ZnVAsO6 (Cm)

ZnVAsO6 was built from MgV2O6 (C2/m) by replacing 50% of the V by As in an ordered pattern, then replacing Mg by Zn.

Structure relaxed by r2SCAN in the program VASP. Also run on that structure: the hybrid PBE0 (VASP). Relaxed separately: PBEsol (VASP) and the machine-learned potential PET-OMat-S.

Computing times, on virtual CPUs of a shared Intel Xeon server
Method | k-points | One run
r2SCAN (VASP) | 8×8×4 | not given
r2SCAN (GPAW) | 8×8×4 | 11 min on 8 CPUs
PBEsol (VASP) | 8×8×4 | not given
revTPSS (VASP) | 8×8×4 | not given
PBE0 (VASP) | 4×4×2 | not given
PET-OMat-S | n/a | under 1 s on 1 CPU
One run is the wall time to compute the 9-atom cell from scratch, at fixed geometry with those k-points, plus any analysis of its bands, orbitals and charges, which differs between methods.

A machine-learned potential finds that this structure, once disturbed, distorts and gains at least 6 meV per atom.

The crystal is monoclinic (Cm). Its primitive cell in extended XYZ format, in Å:
9
Lattice="1.0561 -1.8087 4.5599 1.0561 1.8087 4.5599 -6.5036 0 -0.0173" pbc="T T T"
O -5.213 0 2.432
O 1.05 0 6.618
O -1.472 0 0.524
O -2.592 0 5.796
O -3.104 0 8.648
O -1.755 0 3.176
Zn -3.392 0 0.159
As -3.685 0 7.086
V -0.653 0 1.964

V has 5 O at 1.64 to 2.00 Å; Zn has 6 O at 1.93 to 2.45 Å; As has 5 O at 1.67 to 1.87 Å.

Property | Method and value
Band gap (eV) | r2SCAN gives 2.44, PBE0 gives 4.54, PBEsol gives 2.18
Formation energy (eV/atom) | r2SCAN gives −1.841, PBEsol gives −1.712
Volume per atom (Å³) | r2SCAN gives 11.91, PBEsol gives 12.16, PET-OMat-S gives 13.14
Harmonic-mean electron mass (m_e) | r2SCAN gives 2.487, PBEsol gives 2.385

In r2SCAN the gap is direct; the valence edge is mainly O p; the conduction edge is mainly V d.

At 0 K, PET-OMat-S finds it unstable against strain.